Hf2Co3Al (P63/mmc)

The starting structure is a calculated one from the Alexandria database (agm005687572).

The DFT code relaxed the cell in PBEsol, with the DFT code's soft PAW datasets, plane waves to 420 eV, Gaussian smearing of 0.1 eV. That geometry also served for the hybrid HSE06. A copy was also relaxed with the machine-learned potential SevenNet-l3i5 and r2SCAN.

Computing times, on virtual CPUs of a shared AMD EPYC server
Method | k-points | One run
PBEsol | 7×7×4 | 36 s on 1 CPU
r2SCAN | 7×7×4 | 40 s on 1 CPU
HSE06 | 7×7×4 | 68 s on 8 CPUs
SevenNet-l3i5 | n/a | under 1 s on 1 CPU
One run is the wall time to compute the 12-atom cell from scratch, at fixed geometry with those k-points, plus any analysis of its bands, orbitals and charges, which differs between methods.

The properties listed below are for a state with no moment on Co. HSE06 tends to make a metal's bands too wide and its moments too large, so a GGA is often nearer to measurement. The density of states is a broadened average over interpolated bands, and can be 20% or more from the value at the Fermi level itself.

Property | PBEsol | HSE06 | SevenNet-l3i5 | r2SCAN
Formation energy (eV/atom) | −0.512 | n/a | −0.518 | −0.382
Volume per atom (Å³) | 13.67 | n/a | 14.21 | 13.87
Bulk modulus (GPa) | 187 | n/a | 170 | 185
Density of states within 0.4 eV of E_F (states/eV per atom) | 0.91 | 0.53 | n/a | 0.81
Shear modulus (GPa) | 78 | n/a | 35 | 80
Debye temperature from elasticity (K) | 365 | n/a | 251 | 370
Highest phonon at Γ (cm⁻¹) | 409 | n/a | 365 | 407

It has no band gap in PBEsol. It has none in HSE06 either.

At 0 K, PBEsol finds no imaginary vibration at the zone centre.

{"space_group": "P63/mmc (No. 194)", "abc_angstrom": [5, 5, 7.578], "angles": [90, 90, 120], "sites": [["Al", "2a", 0, 0, 0], ["Co", "6h", 0.3448, 0.1724, 0.25], ["Hf", "4f", 0.3333, 0.6667, 0.06]]}